Relaxed structures: NiAl2

Films of NiAl2 with (001) faces were cut to different thicknesses. Each has the bulk's composition, and bare surfaces. Indices refer to the conventional cell of the ordered crystal (Immm). On the tetragonal axes of the simpler crystal in which Al and Ni aren't told apart, (001) is of the type {001}. The in-plane lattice was held at the bulk's, and all atoms relaxed.

The (001) surface of NiAl2 (Immm), 4.0 Å film, relaxed in PBE (Quantum ESPRESSO):
3
Lattice="3.2154 0 0 0 3.1627 0 0 0 15.5335" pbc="T T F"
Al 0 0 6.441
Ni 1.608 1.581 7.767
Al 0 0 9.092

The (001) surface of NiAl2 (Immm), 4.0 Å film, relaxed in PBEsol (VASP):
3
Lattice="3.1727 0 0 0 3.12 0 0 0 15.5335" pbc="T T F"
Al 0 0 6.452
Ni 1.586 1.56 7.767
Al 0 0 9.081

The (001) surface of NiAl2 (Immm), 4.0 Å film, relaxed in LDA (SIESTA):
3
Lattice="3.1474 0 0 0 3.0883 0 0 0 15.5335" pbc="T T F"
Al 0 0 6.453
Ni 1.574 1.544 7.767
Al 0 0 9.08

The (001) surface of NiAl2 (Immm), 8.0 Å film, relaxed in PBEsol (VASP):
6
Lattice="3.1727 0 0 0 3.12 0 0 0 19.5318" pbc="T T F"
Al 0 0 6.404
Ni 1.586 1.56 7.807
Al 0 0 8.993
Al 1.586 1.56 10.539
Ni 0 0 11.725
Al 1.586 1.56 13.127

The (001) surface of NiAl2 (Immm), 8.0 Å film, relaxed in LDA (SIESTA):
6
Lattice="3.1474 0 0 0 3.0883 0 0 0 19.5318" pbc="T T F"
Al 0 0 6.438
Ni 1.574 1.544 7.842
Al 0 0 9.008
Al 1.574 1.544 10.524
Ni 0 0 11.689
Al 1.574 1.544 13.093

The (001) surface of NiAl2 (Immm), 12.0 Å film, relaxed in PBEsol (VASP):
9
Lattice="3.1727 0 0 0 3.12 0 0 0 23.53" pbc="T T F"
Al 0 0 6.394
Ni 1.586 1.56 7.81
Al 0 0 8.971
Al 1.586 1.56 10.494
Ni 0 0 11.765
Al 1.586 1.56 13.036
Al 0 0 14.559
Ni 1.586 1.56 15.72
Al 0 0 17.136

The (001) surface of NiAl2 (Immm), 12.0 Å film, relaxed in LDA (SIESTA):
9
Lattice="3.1474 0 0 0 3.0883 0 0 0 23.53" pbc="T T F"
Al 0 0 6.448
Ni 1.574 1.544 7.871
Al 0 0 9.008
Al 1.574 1.544 10.507
Ni 0 0 11.765
Al 1.574 1.544 13.023
Al 0 0 14.522
Ni 1.574 1.544 15.659
Al 0 0 17.082

The (001) surface of NiAl2 (Immm), 16.0 Å film, relaxed in PBEsol (VASP):
12
Lattice="3.1727 0 0 0 3.12 0 0 0 27.5283" pbc="T T F"
Al 0 0 6.393
Ni 1.586 1.56 7.818
Al 0 0 8.97
Al 1.586 1.56 10.489
Ni 0 0 11.767
Al 1.586 1.56 13.02
Al 0 0 14.509
Ni 1.586 1.56 15.761
Al 0 0 17.039
Al 1.586 1.56 18.558
Ni 0 0 19.71
Al 1.586 1.56 21.135

The (001) surface of NiAl2 (Immm), 16.0 Å film, relaxed in LDA (SIESTA):
12
Lattice="3.1474 0 0 0 3.0883 0 0 0 27.5283" pbc="T T F"
Al 0 0 6.472
Ni 1.574 1.544 7.902
Al 0 0 9.033
Al 1.574 1.544 10.526
Ni 0 0 11.792
Al 1.574 1.544 13.031
Al 0 0 14.497
Ni 1.574 1.544 15.736
Al 0 0 17.002
Al 1.574 1.544 18.496
Ni 0 0 19.626
Al 1.574 1.544 21.057
